Crystal record: Cd4Zn6Te3SSe6 (Pm)

This crystal was modelled from Cd2Zn3S2Se3 (R3m; itself made from ZnSe by substitution) by replacing 75% of the S by Te in an ordered pattern.

How was it computed?
VASP relaxed the cell in PBEsol, with PBE PAW potentials (S, Zn, Se, Cd, Te), a 450 eV cutoff, Gaussian smearing of 0.02 eV. That geometry also served for the hybrid HSE06 (VASP).

Computing times, on virtual CPUs of a shared AMD EPYC server
Method | k-points | One run
PBEsol (VASP) | 5×3×1 | 5.2 min on 2 CPUs
r2SCAN (VASP) | 5×3×1 | 3.6 min on 12 CPUs
HSE06 (VASP) | 3×2×1 | 5.8 min on 16 CPUs
One run is the wall time to compute the 20-atom cell from scratch, at fixed geometry with those k-points, plus any analysis of its bands, orbitals and charges, which differs between methods.

Spin-orbit coupling is left out of the properties listed below, though the crystal holds Te. The formation energy's elemental references include the S8 molecule.

Where are the atoms?
The crystal is monoclinic (Pm). Its primitive cell in extended XYZ format, in Å:
20
Lattice="4.163 0 0 0 -7.2082 -0.0055 0 2.3898 -17.276" pbc="T T T"
Te 2.082 1.179 -16.674
Te 0 -0.103 -12.751
Te 2.082 -3.525 -12.828
S 0 -2.412 -16.78
Zn 0 -7.049 -0.243
Zn 2.082 -3.753 -0.198
Zn 0 -0.027 -10.127
Zn 2.082 -3.58 -10.177
Zn 2.082 -6.011 -3.426
Zn 0 -2.414 -3.324
Se 0 -4.802 -9.498
Se 2.082 -1.208 -9.399
Se 2.082 -5.997 -5.857
Se 0 -2.424 -5.767
Se 0 0.018 -2.68
Se 2.082 -3.64 -2.633
Cd 2.082 1.211 -13.924
Cd 0 -2.428 -14.268
Cd 0 -4.794 -6.859
Cd 2.082 -1.222 -6.765

What does the calculation predict?
Property | Method and value
Band gap (eV) | PBEsol gives 0.00, HSE06 gives 0.72
Formation energy (eV/atom) | PBEsol gives −0.509
Volume per atom (Å³) | PBEsol gives 25.92

It has no band gap in PBEsol.

What is known of its stability?
At 0 K, the machine-learned potential PET-OMat-S finds no imaginary vibration in a supercell of 40 atoms. Its PBEsol energy of mixing from Cd2Zn3S2Se3 and Cd2Zn3Te2Se3 in the R3m structure is +12 meV/atom.